Computed properties of Fe6GaGe (P-6m2)

The starting structure is a calculated one from the Alexandria database (agm005781579).

Method
Structure relaxed by r2SCAN in the program VASP. Relaxed separately: PBEsol (VASP) and the machine-learned potential PET-OMat-S.

Computing times, on virtual CPUs of a shared Intel Xeon server
Method | k-points | One run
r2SCAN (VASP) | 9×9×10 | not given
PBEsol (VASP) | 9×9×10 | not given
SCAN (VASP) | 9×9×10 | not given
PET-OMat-S | n/a | under 1 s on 1 CPU
PBEsol+DMFT (w2dynamics) | 12×12×12 | 12 min on 8 CPUs
One run is the wall time to compute the 8-atom cell from scratch, at fixed geometry with those k-points, plus any analysis of its bands, orbitals and charges, which differs between methods. DMFT's k-points and times are for primitive cells, which can have fewer atoms, and one run covers its bands and all the iterations of its loop.

r2SCAN tends to overstate a metal's moments. Optical values are for the mean permittivity over polarisations, from direct transitions, broadened by 0.1 eV or more, and lack excitons, local fields and phonons. They have a k-mesh of their own (14×14×14), which can leave them a few per cent off. Free electrons have Gaussian fillings of 0.2 eV here, and an assumed damping of 0.1 eV. In tests on known metals, the reflectance of orange or red light was typically 5 points off, but up to 30 in coloured ones such as copper and gold. In tests on known crystals, the index and extinction at 193 nm were typically 0.1 off, and at times 0.6. The spins were started parallel, and another order may lie lower.

Structure
data_Fe6GaGe
_symmetry_space_group_name_H-M 'P-6m2'
_symmetry_Int_Tables_number 187
_cell_length_a 5.171
_cell_length_b 5.171
_cell_length_c 4.224
_cell_angle_alpha 90
_cell_angle_beta 90
_cell_angle_gamma 120
loop_
_atom_site_label
_atom_site_fract_x
_atom_site_fract_y
_atom_site_fract_z
Fe1 0.1732 0.3463 0
Fe2 0.0136 0.5068 0.5
Ga1 0.6667 0.3333 0
Ge1 0 0 0.5

Properties
Property | r2SCAN | PBEsol | PET-OMat-S
Formation energy (eV/atom) | −0.078 | −0.144 | −0.107
Spin moment per atom (μB) | 1.89 | 1.56 | n/a
Volume per atom (Å³) | 12.23 | 11.51 | 12.07
Reflectance at 589 nm (%) | 56.7 | 60.1 | n/a
Refractive index at 589 nm | 3.10 | 3.09 | n/a
Extinction coefficient at 193 nm | 1.87 | 2.28 | n/a

It has no band gap in r2SCAN, and the states at the Fermi level are mainly Fe d. In GPAW, PBEsol gives a refractive index at 589 nm of 2.82 (while in VASP it gives 3.09) and an extinction coefficient at 193 nm of 2.09 (while in VASP it gives 2.28). LDA in the program GPAW has no result, as it didn't converge within the allowed steps. Dynamical mean-field theory (PBEsol+DMFT in w2dynamics; U = 6.6 eV and J = 0.82 eV on Fe d) describes the paramagnet at 600 K. Such results depend on U and J. The paramagnet is a metal whose quasiparticles are damped, so its mass enhancement is rough. It has a mass enhancement of 4.2 and unscreened d moments of up to 1.6 μB.

Stability
At 0 K, PBEsol finds no imaginary vibration at the zone centre.